Relaxed structures: HfTi3Ge2Si6

In HfTi3Ge2Si6, one Ge atom in 6 (10-fold site) was replaced by Al, As or Sb. All runs used one cell of 36 atoms, in which the atoms and the lattice relaxed.

Al substituting for Ge (10-fold site) in HfTi3Ge2Si6 (C2), 1 in 6, relaxed in r2SCAN:
36
Lattice="0 -8.4338 0 -7.3628 -4.2169 -0.003 2.4506 4.2169 -8.6857" pbc="T T T"
Ti -4.91 -8.424 -8.687
Ge -0.012 -5.594 -8.671
Si -4.915 -2.843 -8.671
Si -3.708 -7.659 -6.561
Si -3.654 -4.955 -6.564
Si 1.261 -4.95 -6.563
Ti 1.242 -2.13 -6.572
Ti -1.232 -6.331 -6.516
Si -1.221 -3.427 -6.543
Ti -3.678 -2.135 -6.519
Si -1.179 -0.739 -6.537
Si 1.191 0.714 -6.539
Ge -4.902 -9.81 -4.35
Hf -2.488 -8.412 -4.345
Si -4.982 -7.032 -4.349
Ge -2.464 -5.593 -4.339
Hf -0.002 -4.284 -4.343
Hf -4.878 -4.195 -4.345
Si -2.385 -2.815 -4.341
Al -0.002 -1.402 -4.343
Si -0.002 1.314 -4.343
Ti -6.135 -10.548 -2.174
Ti -3.689 -6.352 -2.171
Si -6.188 -4.956 -2.153
Si -3.713 -9.172 -2.126
Si -1.194 -7.719 -2.148
Si -6.145 -7.644 -2.147
Si -1.265 -4.95 -2.124
Si -3.659 -3.442 -2.129
Ti -1.245 -2.13 -2.115
Ge -7.354 -9.811 -0.019
Ti -4.909 -8.416 -0.002
Si -2.451 -7.06 -0.018
Ge -4.909 -5.583 -0.002
Ti -2.456 -4.207 -0.003
Si -4.909 -2.852 -0.002

Al substituting for Ge (10-fold site) in HfTi3Ge2Si6 (C2), 1 in 6, relaxed in PBEsol:
36
Lattice="0 -8.3683 0 -7.3246 -4.1842 -0.0002 2.4412 4.1842 -8.6634" pbc="T T T"
Ti -4.882 -8.36 -8.662
Ge -0.008 -5.56 -8.649
Si -4.885 -2.81 -8.647
Ti 1.238 -2.111 -6.552
Si -3.684 -7.616 -6.543
Ti -1.222 -6.279 -6.498
Si -3.633 -4.903 -6.545
Si 1.256 -4.901 -6.545
Si -1.214 -3.417 -6.527
Ti -3.656 -2.114 -6.499
Si -1.175 -0.72 -6.522
Si 1.192 0.704 -6.524
Ge -4.875 -9.742 -4.335
Hf -2.472 -8.351 -4.333
Si -4.946 -6.976 -4.338
Ge -2.45 -5.558 -4.328
Hf 0 -4.251 -4.332
Hf -4.853 -4.167 -4.331
Si -2.379 -2.791 -4.325
Al 0 -1.395 -4.332
Si 0 1.315 -4.332
Ti -6.103 -10.464 -2.166
Ti -3.669 -6.298 -2.164
Si -3.692 -9.087 -2.119
Si -1.193 -7.665 -2.139
Si -6.111 -7.601 -2.137
Si -6.15 -4.904 -2.141
Si -1.257 -4.901 -2.118
Si -3.641 -3.431 -2.12
Ti -1.238 -2.111 -2.111
Ge -7.317 -9.745 -0.015
Ti -4.883 -8.355 0
Si -2.44 -6.994 -0.017
Ge -4.883 -5.551 0
Ti -2.443 -4.176 -0.002
Si -4.883 -2.818 0

As substituting for Ge (10-fold site) in HfTi3Ge2Si6 (C2), 1 in 6, relaxed in r2SCAN:
36
Lattice="0 -8.4338 0 -7.3675 -4.2169 -0.0143 2.4388 4.2169 -8.6554" pbc="T T T"
Ti 2.435 -4.214 -8.653
Si -0.018 -2.859 -8.652
Ge 2.434 -1.384 -8.648
Si -1.245 -0.729 -6.571
Si -3.711 -7.67 -6.543
Ti -1.239 -6.347 -6.509
Si -3.677 -4.955 -6.544
Si 1.233 -4.959 -6.531
Si -1.273 -3.462 -6.547
Ti -3.7 -2.12 -6.512
Ti 1.206 -2.123 -6.473
Si 1.203 0.795 -6.544
Ge -4.922 -9.808 -4.335
Si -4.879 -7.105 -4.337
Ge -2.462 -5.591 -4.339
Hf -4.943 -4.23 -4.34
Hf -0.009 -4.174 -4.33
Si -2.506 -2.888 -4.338
As -0.009 -1.354 -4.33
Hf -2.442 -0.014 -4.335
Si -0.009 1.395 -4.33
Ti -6.146 -10.564 -2.165
Ti -3.684 -6.337 -2.163
Ti -1.223 -2.123 -2.187
Si -3.708 -9.172 -2.13
Si -6.112 -7.678 -2.128
Si -1.22 -7.638 -2.116
Si -1.25 -4.959 -2.129
Si -6.14 -4.946 -2.104
Si -3.674 -3.453 -2.131
Ge -2.451 -9.818 -0.013
Ti -4.912 -8.435 -0.01
Ge -4.912 -5.62 -0.01
Ti -2.452 -4.213 -0.007
Si 0.001 -2.859 -0.008
Si -4.912 -2.848 -0.01

As substituting for Ge (10-fold site) in HfTi3Ge2Si6 (C2), 1 in 6, relaxed in PBEsol:
36
Lattice="0 -8.3634 0 -7.3273 -4.1817 -0.0112 2.4291 4.1817 -8.6343" pbc="T T T"
Ti 2.426 -4.182 -8.631
Si -0.014 -2.824 -8.63
Ge 2.424 -1.384 -8.627
Si -1.232 -0.71 -6.55
Si -3.688 -7.619 -6.525
Ti -1.23 -6.291 -6.491
Si -3.654 -4.9 -6.526
Si 1.229 -4.902 -6.516
Si -1.261 -3.445 -6.53
Ti -3.677 -2.101 -6.493
Ti 1.202 -2.101 -6.456
Si 1.198 0.771 -6.528
Ge -4.893 -9.735 -4.323
Si -4.854 -7.034 -4.323
Ge -2.447 -5.554 -4.326
Hf -4.914 -4.197 -4.327
Hf -0.007 -4.143 -4.319
Si -2.487 -2.852 -4.327
As -0.007 -1.352 -4.319
Hf -2.427 -0.015 -4.323
Si -0.007 1.39 -4.319
Ti -6.111 -10.473 -2.158
Ti -3.664 -6.282 -2.156
Ti -1.215 -2.101 -2.182
Si -3.686 -9.082 -2.123
Si -6.079 -7.627 -2.119
Si -1.211 -7.592 -2.11
Si -6.108 -4.892 -2.099
Si -1.242 -4.902 -2.122
Si -3.652 -3.437 -2.125
Ge -2.437 -9.747 -0.011
Ti -4.885 -8.367 -0.007
Ge -4.885 -5.581 -0.007
Ti -2.439 -4.182 -0.007
Si -4.885 -2.815 -0.007
Si 0.001 -2.824 -0.008

Sb substituting for Ge (10-fold site) in HfTi3Ge2Si6 (C2), 1 in 6, relaxed in r2SCAN:
36
Lattice="0 -8.4815 0 -7.4099 -4.2408 -0.0126 2.4549 4.2408 -8.6861" pbc="T T T"
Ge -0.018 -5.627 -8.674
Ti 2.449 -4.23 -8.683
Si -4.949 -2.869 -8.695
Si -3.733 -7.702 -6.581
Si -3.699 -4.992 -6.574
Si 1.255 -4.995 -6.557
Si -1.267 -3.492 -6.566
Ti 1.253 -2.164 -6.567
Si -1.307 -0.684 -6.634
Si 1.219 0.785 -6.565
Ti -1.247 -6.377 -6.526
Ti -3.716 -2.141 -6.532
Ge -4.941 -9.859 -4.35
Hf -2.495 -8.466 -4.355
Si -4.913 -7.152 -4.364
Ge -2.484 -5.618 -4.353
Si -0.008 -7.051 -4.345
Hf -0.008 -4.258 -4.345
Hf -4.93 -4.225 -4.348
Si -2.512 -2.911 -4.339
Sb -0.008 -1.373 -4.345
Ti -6.178 -10.617 -2.177
Ti -3.709 -6.382 -2.171
Si -3.726 -9.232 -2.129
Si -6.158 -7.733 -2.137
Si -1.234 -7.696 -2.125
Si -1.27 -4.995 -2.133
Si -6.118 -4.924 -2.069
Si -3.692 -3.461 -2.122
Ti -1.268 -2.164 -2.124
Ti -4.94 -8.482 -0.008
Si -2.476 -7.11 -0.007
Ge -4.94 -5.682 -0.008
Ge 0.003 -5.627 -0.016
Ti -2.464 -4.23 -0.007
Si -4.94 -2.857 -0.008

Sb substituting for Ge (10-fold site) in HfTi3Ge2Si6 (C2), 1 in 6, relaxed in PBEsol:
36
Lattice="0 -8.4094 0 -7.3692 -4.2047 -0.0086 2.446 4.2047 -8.665" pbc="T T T"
Ge -0.014 -5.59 -8.652
Ti 2.44 -4.199 -8.662
Si -4.919 -2.834 -8.669
Si -3.712 -7.65 -6.562
Si -3.675 -4.933 -6.554
Si -1.293 -0.668 -6.614
Ti -1.237 -6.32 -6.508
Si 1.251 -4.938 -6.54
Si -1.256 -3.472 -6.548
Ti -3.692 -2.12 -6.512
Ti 1.248 -2.14 -6.549
Si 1.214 0.76 -6.548
Si -4.883 -7.079 -4.35
Ge -4.912 -9.785 -4.336
Hf -2.479 -8.397 -4.343
Si -0.005 -6.984 -4.334
Ge -2.467 -5.58 -4.34
Hf -4.901 -4.193 -4.333
Hf -0.005 -4.224 -4.334
Si -2.497 -2.875 -4.326
Sb -0.005 -1.368 -4.334
Ti -6.142 -10.524 -2.169
Ti -3.688 -6.324 -2.165
Si -3.704 -9.138 -2.122
Si -6.124 -7.677 -2.128
Si -1.224 -7.649 -2.12
Si -6.087 -4.873 -2.063
Si -1.261 -4.938 -2.128
Si -3.668 -3.446 -2.115
Ti -1.259 -2.14 -2.119
Ti -4.913 -8.413 -0.006
Si -2.461 -7.038 -0.007
Ge -4.913 -5.642 -0.006
Ge 0.004 -5.59 -0.016
Ti -2.451 -4.199 -0.006
Si -4.913 -2.825 -0.006
